KTlSeTe (Ima2)

This crystal was built from KInSeTe (Ima2; itself made from TlInTe2 by substitution) by replacing In by Tl.

PBE: plane-wave DFT, gave the structure
HSE06: hybrid DFT, at the PBE geometry
SevenNet-0+D3(BJ): machine-learned potential, relaxed for itself
r2SCAN: meta-GGA DFT, at the PBE geometry

Computing times, on virtual CPUs of a shared Intel Xeon (Granite Rapids) server
Method | k-points | One run
PBE | 4×4×4 | 71 s on 1 CPU
r2SCAN | 4×4×4 | 46 s on 1 CPU
HSE06 | 3×3×3 | 3.1 min on 2 CPUs
SevenNet-0+D3(BJ) | n/a | under 1 s on 1 CPU
One run is the wall time to compute the 8-atom cell from scratch, at fixed geometry with those k-points, plus any analysis of its bands, orbitals and charges, which differs between methods.

The HSE06 k-mesh misses a band edge, which was reached by a step of 0.57 eV along the PBE bands. Spin-orbit coupling is left out of the properties listed below, though the crystal holds Te and Tl. In PBE, the valence edge lies off the points of symmetry and was only roughly located, which at times puts the hole mass 10% or more off.

The crystal is orthorhombic (Ima2). Its primitive cell in fractional coordinates:
a, b, c = 7.116, 7.116, 7.116 Å; α, β, γ = 117.36°, 105.26°, 106.09°
K 0.7453 0.7453 0
K 0.7453 0.2453 0.5
Se 0.2585 0.676 0.0825
Se 0.5935 0.176 0.9175
Tl 0.2589 0.2589 0
Tl 0.2589 0.7589 0.5
Te 0.2516 0.3198 0.4318
Te 0.8879 0.8198 0.5682

Property | Method and value
Band gap (eV) | PBE gives 0.58, HSE06 gives 1.24, r2SCAN gives 0.78
Formation energy (eV/atom) | PBE gives −0.570, SevenNet-0+D3(BJ) gives −0.599
Volume per atom (Å³) | PBE gives 34.17, SevenNet-0+D3(BJ) gives 31.64
Bulk modulus (GPa) | PBE gives 15, SevenNet-0+D3(BJ) gives 21
Harmonic-mean electron mass (m_e) | PBE gives 0.286, r2SCAN gives 0.296
Harmonic-mean hole mass (m_e) | PBE gives 0.79, r2SCAN gives 0.82
Shear modulus (GPa) | PBE gives 7, SevenNet-0+D3(BJ) gives 7

In PBE the gap is indirect; the valence edge is mainly Te p and Se p; the conduction edge is mainly Tl s, Te p and Se p.

At 0 K, PBE finds no imaginary vibration at the zone centre.